Relaxed structures: RuAl

A uniaxial stress strained RuAl along [001]. Positive strain is tensile. The atoms and the rest of the lattice relaxed, so that the only stress is the imposed one.

RuAl (Pm-3m), -1.6% uniaxial strain along [001], relaxed in PBEsol (VASP):
{"group": "P4/mmm", "cell": {"a": 2.991, "c": 2.928}, "sites": [["Al", "1a", 0, 0, 0], ["Ru", "1d", 0.5, 0.5, 0.5]]}

RuAl (Pm-3m), -0.8% uniaxial strain along [001], relaxed in PBEsol (VASP):
{"group": "P4/mmm", "cell": {"a": 2.983, "c": 2.952}, "sites": [["Al", "1a", 0, 0, 0], ["Ru", "1d", 0.5, 0.5, 0.5]]}

RuAl (Pm-3m), +0.8% uniaxial strain along [001], relaxed in PBEsol (VASP):
{"group": "P4/mmm", "cell": {"a": 2.968, "c": 3.0}, "sites": [["Al", "1a", 0, 0, 0], ["Ru", "1d", 0.5, 0.5, 0.5]]}

RuAl (Pm-3m), +1.6% uniaxial strain along [001], relaxed in PBEsol (VASP):
{"group": "P4/mmm", "cell": {"a": 2.961, "c": 3.023}, "sites": [["Al", "1a", 0, 0, 0], ["Ru", "1d", 0.5, 0.5, 0.5]]}

RuAl (Pm-3m), +1.6% uniaxial strain along [001], other dimensions held, relaxed in PBEsol (VASP):
{"group": "P4/mmm", "cell": {"a": 2.976, "c": 3.023}, "sites": [["Al", "1a", 0, 0, 0], ["Ru", "1d", 0.5, 0.5, 0.5]]}
